Relaxed structures: GeSi3

One point defect at a time was put into GeSi3: Si vacancy (next to 4 Si); Si vacancy (next to 1 Ge and 3 Si). The perfect cell has 28 atoms. Its lattice was held, and the atoms relaxed.

A neutral Si vacancy (next to 4 Si) in GeSi3 (R3m), 28-atom cell, spin-polarized, relaxed in PBEsol (GPAW):
{"group": "R3", "cell": {"a": 10.287, "c": 19.038}, "sites": [["Ge", "3a", 0, 0, 0.8447], ["Ge", "9b", 0.0386, 0.8389, 0.5058], ["Ge", "9b", 0.1453, 0.4275, 0.8437], ["Si", "3a", 0, 0, 0.35], ["Si", "3a", 0, 0, 0.9712], ["Si", "9b", 0.0462, 0.8073, 0.0098], ["Si", "9b", 0.0463, 0.8119, 0.6346], ["Si", "9b", 0.0531, 0.8054, 0.1344], ["Si", "9b", 0.143, 0.4295, 0.345], ["Si", "9b", 0.1438, 0.4197, 0.4692], ["Si", "9b", 0.1443, 0.4308, 0.9726]]}

A neutral Si vacancy (next to 1 Ge and 3 Si) in GeSi3 (R3m), 28-atom cell, spin-polarized, relaxed in PBEsol (GPAW):
{"group": "R3", "cell": {"a": 10.287, "c": 19.038}, "sites": [["Ge", "3a", 0, 0, 0.1477], ["Ge", "9b", 0.048, 0.8084, 0.7896], ["Ge", "9b", 0.1414, 0.4281, 0.1249], ["Si", "3a", 0, 0, 0.6241], ["Si", "3a", 0, 0, 0.7471], ["Si", "9b", 0.043, 0.8237, 0.2869], ["Si", "9b", 0.0462, 0.812, 0.4115], ["Si", "9b", 0.0491, 0.8063, 0.9175], ["Si", "9b", 0.1413, 0.4227, 0.2523], ["Si", "9b", 0.1447, 0.4306, 0.6257], ["Si", "9b", 0.1502, 0.4382, 0.7515]]}
